Mg4SnPbCd6Te12 (P1)

Mg4SnPbCd6Te12 was derived from Mg2PbCd3Te6 (Cm; itself made from CdTe by substitution) by replacing 50% of the Pb by Sn in an ordered pattern.

Method
PBE: plane-wave DFT (VASP), gave the structure
HSE06@PBE: hybrid DFT (GPAW), at the PBE geometry

Computing times, on virtual CPUs of a shared server
Method | k-points | One run
PBE (VASP) | 3×2×2 | not given
mBJ (VASP) | 3×2×2 | not given
HSE06@PBE (GPAW) | 2×1×1 | 84 s on 8 CPUs
One run is the wall time to compute the 24-atom cell from scratch, at fixed geometry with those k-points, plus any analysis of its bands, orbitals and charges, which differs between methods.

Spin-orbit coupling is left out of the properties listed below, though the crystal holds Pb and Te.

Structure
The crystal is triclinic (P1). Its primitive cell in extended XYZ format, in Å:
24
Lattice="0.0063 9.3748 0.0062 9.4242 4.6937 0.1273 -2.7944 -2.3521 -10.1314" pbc="T T T"
Mg 4.439 4.687 -6.582
Mg 4.474 9.376 -6.607
Mg 6.954 11.71 -3.338
Mg 6.961 7.042 -3.356
Cd 9.12 4.695 -0.045
Cd 9.129 9.375 -0.046
Cd 2.425 2.355 -3.128
Cd 2.421 7.037 -3.126
Cd 1.939 2.347 -10.022
Cd 1.942 7.012 -9.998
Te 6.76 4.686 -4.936
Te 6.829 9.38 -4.995
Te -0.171 2.34 -1.819
Te -0.172 7.032 -1.81
Te -0.644 2.372 -8.747
Te -0.646 6.973 -8.734
Te 2.358 4.696 -4.729
Te 2.401 9.385 -4.743
Te 4.792 2.336 -1.515
Te 4.805 7.043 -1.537
Te 4.224 2.35 -8.222
Te 4.237 7.026 -8.215
Sn -0.111 4.671 -6.852
Pb -0.127 -0.013 -6.814

Stability
At 0 K, the machine-learned potential MACE-MPA-0 finds no imaginary vibration at the zone centre.

Properties
Method | Band gap (eV) | Formation energy (eV/atom) | Volume per atom (Å³)
PBE | 0.90 | −0.524 | 37.14
HSE06@PBE | 1.43 | n/a | n/a

In PBE the gap is indirect; the valence edge is mainly Te p; the conduction edge is mainly Cd s and Te s.